Relaxed structures: ZrPtS4

In ZrPtS4, every Zr atom was replaced by Ti, Sn or Hf. Each began in the structure of ZrPtS4, and the atoms and the lattice relaxed within its symmetry.

TiPtS4 (P2/m), held on the lattice of ZrPtS4, relaxed in PBE+D3(BJ):
{"group": "P2/m", "cell": {"a": 5.625, "b": 3.611, "c": 5.833, "beta": 92.87}, "sites": [["Pt", "1a", 0, 0, 0], ["S", "2m", 0.249, 0, 0.6721], ["S", "2n", 0.2383, 0.5, 0.164], ["Ti", "1f", 0, 0.5, 0.5]]}
